Computed properties of Ti2Mo3Ni (P3m1)

This crystal was built from Ti2Mo3Cu (P3m1; itself made from Ti by substitution) by replacing Cu by Ni.

How was it computed?
Quantum ESPRESSO relaxed the cell in PBEsol, with GBRV 1.5 ultrasoft PBEsol pseudopotentials, cutoffs of 50 Ry for the orbitals and 400 Ry for the density, and Gaussian smearing of 0.1 eV. A copy was also relaxed with the machine-learned potential SevenNet-0.

Computing times, on virtual CPUs of a shared server
Method | k-points | One run
PBEsol (Quantum ESPRESSO) | 15×15×3 | 3.4 min on 8 CPUs
SevenNet-0 | n/a | under 1 s on 1 CPU
One run is the wall time to compute the 6-atom cell from scratch, at fixed geometry with those k-points, plus any analysis of its bands, orbitals and charges, which differs between methods.

A machine-learned potential finds that this structure, once disturbed, distorts and gains at least 185 meV per atom. The density of states is a broadened average over interpolated bands, and can be 20% or more from the value at the Fermi level itself. The properties listed below are for a state with no moment on Ni.

Where are the atoms?
data_Ti2Mo3Ni
_symmetry_space_group_name_H-M 'P3m1'
_symmetry_Int_Tables_number 156
_cell_length_a 2.726
_cell_length_b 2.726
_cell_length_c 13.882
_cell_angle_alpha 90
_cell_angle_beta 90
_cell_angle_gamma 120
loop_
_atom_site_label
_atom_site_fract_x
_atom_site_fract_y
_atom_site_fract_z
Ti1 0 0 0.9818
Ti2 0.6667 0.3333 0.3326
Ni1 0.6667 0.3333 0.8359
Mo1 0.3333 0.6667 0.1563
Mo2 0 0 0.5096
Mo3 0.3333 0.6667 0.6839

What is known of its stability?
At 0 K, SevenNet-0 finds it unstable, with imaginary vibration at the zone centre (down to 32i cm⁻¹). In PBEsol it is unstable against its elements.

What does the calculation predict?
Property | PBEsol | SevenNet-0
Formation energy (eV/atom) | 0.211 | −0.133
Volume per atom (Å³) | 14.89 | 15.34
Density of states at E_F (states/eV per atom) | 1.16 | n/a

It has no band gap in PBEsol, and the states at the Fermi level are mainly Mo d and Ti d. The force field EAM disagrees on the volume per atom, giving 16.46 Å³.